Relaxed structures: NiNb

In NiNb, every Nb atom was replaced by Al, Sc or Zn. Each began in the structure of NiNb, and the atoms and the lattice relaxed within its symmetry.

NiNb (Pm-3m), unstable to distortion according to a learned potential, relaxed in r2SCAN (our DFT code):
{"group": "Pm-3m", "cell": {"a": 3.061}, "sites": [["Nb", "1a", 0, 0, 0], ["Ni", "1b", 0.5, 0.5, 0.5]]}

NiNb (Pm-3m), unstable to distortion according to a learned potential, relaxed in OFR2 (VASP):
{"group": "Pm-3m", "cell": {"a": 3.046}, "sites": [["Nb", "1a", 0, 0, 0], ["Ni", "1b", 0.5, 0.5, 0.5]]}

NiNb (Pm-3m), unstable to distortion according to a learned potential, relaxed in HISS (our DFT code):
{"group": "Pm-3m", "cell": {"a": 3.045}, "sites": [["Nb", "1a", 0, 0, 0], ["Ni", "1b", 0.5, 0.5, 0.5]]}

NiAl (Pm-3m), relaxed in r2SCAN (our DFT code):
{"group": "Pm-3m", "cell": {"a": 2.864}, "sites": [["Al", "1a", 0, 0, 0], ["Ni", "1b", 0.5, 0.5, 0.5]]}

NiAl (Pm-3m), relaxed in OFR2 (VASP):
{"group": "Pm-3m", "cell": {"a": 2.858}, "sites": [["Al", "1a", 0, 0, 0], ["Ni", "1b", 0.5, 0.5, 0.5]]}

NiAl (Pm-3m), relaxed in HSE06 (our DFT code):
{"group": "Pm-3m", "cell": {"a": 2.864}, "sites": [["Al", "1a", 0, 0, 0], ["Ni", "1b", 0.5, 0.5, 0.5]]}

NiAl (Pm-3m), relaxed in HISS (our DFT code):
{"group": "Pm-3m", "cell": {"a": 2.852}, "sites": [["Al", "1a", 0, 0, 0], ["Ni", "1b", 0.5, 0.5, 0.5]]}

NiSc (Pm-3m), relaxed in r2SCAN (our DFT code):
{"group": "Pm-3m", "cell": {"a": 3.147}, "sites": [["Ni", "1b", 0.5, 0.5, 0.5], ["Sc", "1a", 0, 0, 0]]}

NiSc (Pm-3m), relaxed in LDA (Quantum ESPRESSO):
{"group": "Pm-3m", "cell": {"a": 3.082}, "sites": [["Ni", "1b", 0.5, 0.5, 0.5], ["Sc", "1a", 0, 0, 0]]}

NiSc (Pm-3m), relaxed in OFR2 (VASP):
{"group": "Pm-3m", "cell": {"a": 3.134}, "sites": [["Ni", "1b", 0.5, 0.5, 0.5], ["Sc", "1a", 0, 0, 0]]}

NiSc (Pm-3m), relaxed in HSE06 (our DFT code):
{"group": "Pm-3m", "cell": {"a": 3.156}, "sites": [["Ni", "1b", 0.5, 0.5, 0.5], ["Sc", "1a", 0, 0, 0]]}

NiSc (Pm-3m), relaxed in HISS (our DFT code):
{"group": "Pm-3m", "cell": {"a": 3.153}, "sites": [["Ni", "1b", 0.5, 0.5, 0.5], ["Sc", "1a", 0, 0, 0]]}

NiZn (Pm-3m), unstable to distortion according to a learned potential, relaxed in r2SCAN (our DFT code):
{"group": "Pm-3m", "cell": {"a": 2.849}, "sites": [["Ni", "1b", 0.5, 0.5, 0.5], ["Zn", "1a", 0, 0, 0]]}

NiZn (Pm-3m), unstable to distortion according to a learned potential, relaxed in LDA (Quantum ESPRESSO):
{"group": "Pm-3m", "cell": {"a": 2.805}, "sites": [["Ni", "1b", 0.5, 0.5, 0.5], ["Zn", "1a", 0, 0, 0]]}

NiZn (Pm-3m), unstable to distortion according to a learned potential, relaxed in OFR2 (VASP):
{"group": "Pm-3m", "cell": {"a": 2.843}, "sites": [["Ni", "1b", 0.5, 0.5, 0.5], ["Zn", "1a", 0, 0, 0]]}

NiZn (Pm-3m), unstable to distortion according to a learned potential, relaxed in HSE06 (our DFT code):
{"group": "Pm-3m", "cell": {"a": 2.869}, "sites": [["Ni", "1b", 0.5, 0.5, 0.5], ["Zn", "1a", 0, 0, 0]]}

NiZn (Pm-3m), unstable to distortion according to a learned potential, relaxed in HISS (our DFT code):
{"group": "Pm-3m", "cell": {"a": 2.854}, "sites": [["Ni", "1b", 0.5, 0.5, 0.5], ["Zn", "1a", 0, 0, 0]]}

NiZn (Pm-3m), held on the lattice of NiNb, spin-polarized, relaxed in r2SCAN (our DFT code):
{"group": "Pm-3m", "cell": {"a": 3.061}, "sites": [["Ni", "1b", 0.5, 0.5, 0.5], ["Zn", "1a", 0, 0, 0]]}

NiZn (Pm-3m), held on the lattice of NiNb, spin-polarized, relaxed in PBEsol (our DFT code):
{"group": "Pm-3m", "cell": {"a": 3.043}, "sites": [["Ni", "1b", 0.5, 0.5, 0.5], ["Zn", "1a", 0, 0, 0]]}

NiZn (Pm-3m), held on the lattice of NiNb, spin-polarized, relaxed in LDA (Quantum ESPRESSO):
{"group": "Pm-3m", "cell": {"a": 3.016}, "sites": [["Ni", "1b", 0.5, 0.5, 0.5], ["Zn", "1a", 0, 0, 0]]}

NiZn (Pm-3m), held on the lattice of NiNb, spin-polarized, relaxed in OFR2 (VASP):
{"group": "Pm-3m", "cell": {"a": 3.046}, "sites": [["Ni", "1b", 0.5, 0.5, 0.5], ["Zn", "1a", 0, 0, 0]]}

NiZn (Pm-3m), held on the lattice of NiNb, spin-polarized, relaxed in HSE06 (our DFT code):
{"group": "Pm-3m", "cell": {"a": 3.051}, "sites": [["Ni", "1b", 0.5, 0.5, 0.5], ["Zn", "1a", 0, 0, 0]]}

NiZn (Pm-3m), held on the lattice of NiNb, spin-polarized, relaxed in HISS (our DFT code):
{"group": "Pm-3m", "cell": {"a": 3.045}, "sites": [["Ni", "1b", 0.5, 0.5, 0.5], ["Zn", "1a", 0, 0, 0]]}
